Crystal record: Ag3Au3Zn4 (C2/m)

Ag3Au3Zn4 was modelled from Au3Cu2 (Immm) by replacing Cu by Zn, then replacing 50% of the Au by Ag in an ordered pattern.

Structure relaxed by PBEsol in a DFT program. Relaxed separately: the hybrid HSE06.

Computing times, on virtual CPUs of a shared AMD EPYC server
Method | k-points | One run
PBEsol | 7×6×7 | 86 s on 1 CPU
HSE06 | 7×6×7 | 92 s on 8 CPUs
One run is the wall time to compute the 10-atom cell from scratch, at fixed geometry with those k-points, plus any analysis of its bands, orbitals and charges, which differs between methods.

PBEsol: This metal's shear constants change too much with the k-mesh or smearing to give. HSE06 tends to make a metal's bands too wide and its moments too large, so a GGA is often nearer to measurement. The density of states is a broadened average over interpolated bands, and can be 20% or more from the value at the Fermi level itself.

The crystal is monoclinic (C2/m). Its primitive cell in POSCAR format:
Ag3Au3Zn4
1.0
2.9951 3.4837 0
2.9826 -3.473 0
-1.4975 -1.7419 -7.478
Zn Ag Au
4 3 3
Direct
0.0995 0.5 0.1989
0.6003 0 0.2007
0.3997 0 0.7993
0.9005 0.5 0.8011
0 0 0
0.305 0.5 0.61
0.695 0.5 0.39
0.5 0.5 0
0.8092 0 0.6185
0.1908 0 0.3816

At 0 K, PBEsol finds a vibration that is very soft or unstable. Its PBEsol energy of mixing from Au3Zn2 and Ag3Zn2 in the Immm structure is −30 meV/atom.

Method | Formation energy (eV/atom) | Volume per atom (Å³) | Density of states within 0.4 eV of E_F (states/eV per atom)
PBEsol | −0.156 | 15.55 | 0.25
HSE06 | −0.168 | 16.23 | 0.23

It has no band gap in PBEsol. It has none in HSE06 either. r2SCAN in a DFT program has no result, as it relaxes the crystal to another structure. The machine-learned potential MACE-MPA-0 has no result, as it relaxes the crystal to another structure.